Relaxed structures: Ca2Zn3Ga4Al

In Ca2Zn3Ga4Al, one Al atom in 4 was replaced by Ni, Ge or Cd. All runs used one cell of 40 atoms, in which the atoms and the lattice relaxed.

Ca2Zn3Ga4Al (P-4m2), relaxed in r2SCAN:
{"group": "P-4m2", "cell": {"a": 4.111, "c": 11.153}, "sites": [["Al", "1b", 0.5, 0.5, 0], ["Ca", "2g", 0, 0.5, 0.2531], ["Ga", "1c", 0.5, 0.5, 0.5], ["Ga", "1d", 0, 0, 0.5], ["Ga", "2g", 0, 0.5, 0.859], ["Zn", "1a", 0, 0, 0], ["Zn", "2g", 0, 0.5, 0.6389]]}

Ca2Zn3Ga4Al (P-4m2), relaxed in PBEsol:
{"group": "P-4m2", "cell": {"a": 4.083, "c": 11.111}, "sites": [["Al", "1b", 0.5, 0.5, 0], ["Ca", "2g", 0, 0.5, 0.2532], ["Ga", "1c", 0.5, 0.5, 0.5], ["Ga", "1d", 0, 0, 0.5], ["Ga", "2g", 0, 0.5, 0.8581], ["Zn", "1a", 0, 0, 0], ["Zn", "2g", 0, 0.5, 0.639]]}

Ca2Zn3Ga4Al (P-4m2), relaxed in HSE06:
{"group": "P-4m2", "cell": {"a": 4.131, "c": 11.355}, "sites": [["Al", "1b", 0.5, 0.5, 0], ["Ca", "2g", 0, 0.5, 0.2525], ["Ga", "1c", 0.5, 0.5, 0.5], ["Ga", "1d", 0, 0, 0.5], ["Ga", "2g", 0, 0.5, 0.8592], ["Zn", "1a", 0, 0, 0], ["Zn", "2g", 0, 0.5, 0.6403]]}

Ni substituting for Al in Ca2Zn3Ga4Al (P-4m2), 1 in 4, relaxed in r2SCAN:
{"group": "I-4m2", "cell": {"a": 8.21, "c": 22.172}, "sites": [["Al", "2b", 0, 0, 0.5], ["Al", "4f", 0, 0.5, 0.0019], ["Ca", "8i", 0, 0.2511, 0.375], ["Ca", "8i", 0, 0.2512, 0.875], ["Ga", "2c", 0, 0.5, 0.25], ["Ga", "2d", 0, 0.5, 0.75], ["Ga", "4e", 0, 0, 0.2502], ["Ga", "8h", 0.2494, 0.2506, 0.25], ["Ga", "8i", 0, 0.2326, 0.0673], ["Ga", "8i", 0, 0.2509, 0.5697], ["Ni", "2a", 0, 0, 0], ["Zn", "8g", 0.2474, 0.2474, 0], ["Zn", "8i", 0, 0.2488, 0.1794], ["Zn", "8i", 0, 0.2498, 0.6802]]}

Ni substituting for Al in Ca2Zn3Ga4Al (P-4m2), 1 in 4, relaxed in PBEsol:
{"group": "I-4m2", "cell": {"a": 8.146, "c": 22.112}, "sites": [["Al", "2b", 0, 0, 0.5], ["Al", "4f", 0, 0.5, 0.0024], ["Ca", "8i", 0, 0.2515, 0.3752], ["Ca", "8i", 0, 0.2516, 0.8747], ["Ga", "2c", 0, 0.5, 0.25], ["Ga", "2d", 0, 0.5, 0.75], ["Ga", "4e", 0, 0, 0.2501], ["Ga", "8h", 0.2493, 0.2507, 0.25], ["Ga", "8i", 0, 0.231, 0.0678], ["Ga", "8i", 0, 0.2511, 0.57], ["Ni", "2a", 0, 0, 0], ["Zn", "8g", 0.2469, 0.2469, 0], ["Zn", "8i", 0, 0.2491, 0.1791], ["Zn", "8i", 0, 0.2494, 0.6801]]}

Ni substituting for Al in Ca2Zn3Ga4Al (P-4m2), 1 in 4, relaxed in HSE06:
{"group": "I-4m2", "cell": {"a": 8.238, "c": 22.626}, "sites": [["Al", "2b", 0, 0, 0.5], ["Al", "4f", 0, 0.5, 0.0023], ["Ca", "8i", 0, 0.252, 0.8752], ["Ca", "8i", 0, 0.2521, 0.376], ["Ga", "2c", 0, 0.5, 0.25], ["Ga", "2d", 0, 0.5, 0.75], ["Ga", "4e", 0, 0, 0.2505], ["Ga", "8h", 0.2492, 0.2508, 0.25], ["Ga", "8i", 0, 0.2304, 0.0674], ["Ga", "8i", 0, 0.2508, 0.5694], ["Ni", "2a", 0, 0, 0], ["Zn", "8g", 0.2467, 0.2467, 0], ["Zn", "8i", 0, 0.2484, 0.1785], ["Zn", "8i", 0, 0.2492, 0.6793]]}

Ge substituting for Al in Ca2Zn3Ga4Al (P-4m2), 1 in 4, relaxed in r2SCAN:
{"group": "I-4m2", "cell": {"a": 8.267, "c": 22.14}, "sites": [["Al", "2b", 0, 0, 0.5], ["Al", "4f", 0, 0.5, 0.5019], ["Ca", "8i", 0, 0.2487, 0.3729], ["Ca", "8i", 0, 0.2506, 0.8731], ["Ga", "2c", 0, 0.5, 0.25], ["Ga", "2d", 0, 0.5, 0.75], ["Ga", "4e", 0, 0, 0.2495], ["Ga", "8h", 0.2492, 0.2508, 0.25], ["Ga", "8i", 0, 0.249, 0.5716], ["Ga", "8i", 0, 0.2528, 0.0693], ["Ge", "2a", 0, 0, 0], ["Zn", "8g", 0.2436, 0.2436, 0.5], ["Zn", "8i", 0, 0.2484, 0.1804], ["Zn", "8i", 0, 0.2497, 0.6818]]}

Ge substituting for Al in Ca2Zn3Ga4Al (P-4m2), 1 in 4, relaxed in PBEsol:
{"group": "I-4m2", "cell": {"a": 8.214, "c": 22.053}, "sites": [["Al", "2b", 0, 0, 0.5], ["Al", "4f", 0, 0.5, 0.502], ["Ca", "8i", 0, 0.2488, 0.3731], ["Ca", "8i", 0, 0.2506, 0.8732], ["Ga", "2c", 0, 0.5, 0.25], ["Ga", "2d", 0, 0.5, 0.75], ["Ga", "4e", 0, 0, 0.2495], ["Ga", "8h", 0.2492, 0.2508, 0.25], ["Ga", "8i", 0, 0.2488, 0.572], ["Ga", "8i", 0, 0.2529, 0.0698], ["Ge", "2a", 0, 0, 0], ["Zn", "8g", 0.2443, 0.2443, 0.5], ["Zn", "8i", 0, 0.2486, 0.1803], ["Zn", "8i", 0, 0.2497, 0.6817]]}

Ge substituting for Al in Ca2Zn3Ga4Al (P-4m2), 1 in 4, relaxed in HSE06:
{"group": "I-4m2", "cell": {"a": 8.296, "c": 22.579}, "sites": [["Al", "2b", 0, 0, 0.5], ["Al", "4f", 0, 0.5, 0.5019], ["Ca", "8i", 0, 0.2484, 0.3734], ["Ca", "8i", 0, 0.2511, 0.8735], ["Ga", "2c", 0, 0.5, 0.25], ["Ga", "2d", 0, 0.5, 0.75], ["Ga", "4e", 0, 0, 0.2496], ["Ga", "8h", 0.2492, 0.2508, 0.25], ["Ga", "8i", 0, 0.2489, 0.5714], ["Ga", "8i", 0, 0.2527, 0.0693], ["Ge", "2a", 0, 0, 0], ["Zn", "8g", 0.2441, 0.2441, 0.5], ["Zn", "8i", 0, 0.248, 0.1795], ["Zn", "8i", 0, 0.2498, 0.6808]]}

Cd substituting for Al in Ca2Zn3Ga4Al (P-4m2), 1 in 4, relaxed in r2SCAN (doubtful: two programs disagree under PBEsol):
{"group": "I-4m2", "cell": {"a": 8.263, "c": 22.321}, "sites": [["Al", "2b", 0, 0, 0.5], ["Al", "4f", 0, 0.5, 0.5008], ["Ca", "8i", 0, 0.248, 0.3723], ["Ca", "8i", 0, 0.2495, 0.8734], ["Cd", "2a", 0, 0, 0], ["Ga", "2c", 0, 0.5, 0.25], ["Ga", "2d", 0, 0.5, 0.75], ["Ga", "4e", 0, 0, 0.2497], ["Ga", "8h", 0.2493, 0.2507, 0.75], ["Ga", "8i", 0, 0.2498, 0.5707], ["Ga", "8i", 0, 0.258, 0.0715], ["Zn", "8g", 0.2483, 0.2483, 0.5], ["Zn", "8i", 0, 0.2508, 0.6809], ["Zn", "8i", 0, 0.2509, 0.1813]]}

Cd substituting for Al in Ca2Zn3Ga4Al (P-4m2), 1 in 4, relaxed in PBEsol (doubtful: two programs disagree under PBEsol):
{"group": "I-4m2", "cell": {"a": 8.21, "c": 22.222}, "sites": [["Al", "2b", 0, 0, 0.5], ["Al", "4f", 0, 0.5, 0.5008], ["Ca", "8i", 0, 0.248, 0.3723], ["Ca", "8i", 0, 0.2495, 0.8733], ["Cd", "2a", 0, 0, 0], ["Ga", "2c", 0, 0.5, 0.25], ["Ga", "2d", 0, 0.5, 0.75], ["Ga", "4e", 0, 0, 0.2498], ["Ga", "8h", 0.2494, 0.2506, 0.75], ["Ga", "8i", 0, 0.2498, 0.5711], ["Ga", "8i", 0, 0.2574, 0.0718], ["Zn", "8g", 0.2484, 0.2484, 0.5], ["Zn", "8i", 0, 0.2505, 0.1812], ["Zn", "8i", 0, 0.2507, 0.6808]]}

Cd substituting for Al in Ca2Zn3Ga4Al (P-4m2), 1 in 4, relaxed in HSE06:
{"group": "I-4m2", "cell": {"a": 8.277, "c": 22.84}, "sites": [["Al", "2b", 0, 0, 0.5], ["Al", "4f", 0, 0.5, 0.5008], ["Ca", "8i", 0, 0.2481, 0.3726], ["Ca", "8i", 0, 0.249, 0.8739], ["Cd", "2a", 0, 0, 0], ["Ga", "2c", 0, 0.5, 0.25], ["Ga", "2d", 0, 0.5, 0.75], ["Ga", "4e", 0, 0, 0.2498], ["Ga", "8h", 0.2493, 0.2507, 0.75], ["Ga", "8i", 0, 0.2497, 0.5706], ["Ga", "8i", 0, 0.258, 0.0717], ["Zn", "8g", 0.2486, 0.2486, 0.5], ["Zn", "8i", 0, 0.2508, 0.6799], ["Zn", "8i", 0, 0.2514, 0.1803]]}
